Relaxed structures: Ta3W2Al6

In Ta3W2Al6, every W atom was replaced by V, Nb or Hf. Each began in the structure of Ta3W2Al6, and the atoms and the lattice relaxed within its symmetry.

Ta3V2Al6 (Cmmm), unstable to distortion according to a learned potential, relaxed in PBEsol (VASP):
{"group": "Cmmm", "cell": {"a": 4.332, "b": 28.246, "c": 2.784}, "sites": [["Al", "4i", 0, 0.2762, 0], ["Al", "4j", 0, 0.0925, 0.5], ["Al", "4j", 0, 0.4548, 0.5], ["Ta", "2a", 0, 0, 0], ["Ta", "4j", 0, 0.186, 0.5], ["V", "4i", 0, 0.3684, 0]]}

Ta3Nb2Al6 (Cmmm), unstable to distortion according to a learned potential, relaxed in PBEsol (VASP):
{"group": "Cmmm", "cell": {"a": 4.42, "b": 28.471, "c": 2.852}, "sites": [["Al", "4i", 0, 0.2753, 0], ["Al", "4j", 0, 0.091, 0.5], ["Al", "4j", 0, 0.4565, 0.5], ["Nb", "4i", 0, 0.37, 0], ["Ta", "2a", 0, 0, 0], ["Ta", "4j", 0, 0.1866, 0.5]]}

Hf2Ta3Al6 (Cmmm), relaxed in PBEsol (VASP):
{"group": "Cmmm", "cell": {"a": 4.339, "b": 28.781, "c": 2.986}, "sites": [["Al", "4i", 0, 0.2755, 0], ["Al", "4j", 0, 0.0905, 0.5], ["Al", "4j", 0, 0.4574, 0.5], ["Hf", "4i", 0, 0.371, 0], ["Ta", "2a", 0, 0, 0], ["Ta", "4j", 0, 0.1881, 0.5]]}

Hf2Ta3Al6 (Cmmm), held on the lattice of Ta3W2Al6, relaxed in r2SCAN (VASP):
{"group": "Cmmm", "cell": {"a": 4.435, "b": 28.423, "c": 2.768}, "sites": [["Al", "4i", 0, 0.2751, 0], ["Al", "4j", 0, 0.0894, 0.5], ["Al", "4j", 0, 0.4573, 0.5], ["Hf", "4i", 0, 0.3703, 0], ["Ta", "2a", 0, 0, 0], ["Ta", "4j", 0, 0.1874, 0.5]]}

Hf2Ta3Al6 (Cmmm), held on the lattice of Ta3W2Al6, relaxed in PBEsol (VASP):
{"group": "Cmmm", "cell": {"a": 4.419, "b": 28.379, "c": 2.761}, "sites": [["Al", "4i", 0, 0.2749, 0], ["Al", "4j", 0, 0.0894, 0.5], ["Al", "4j", 0, 0.4573, 0.5], ["Hf", "4i", 0, 0.37, 0], ["Ta", "2a", 0, 0, 0], ["Ta", "4j", 0, 0.1871, 0.5]]}
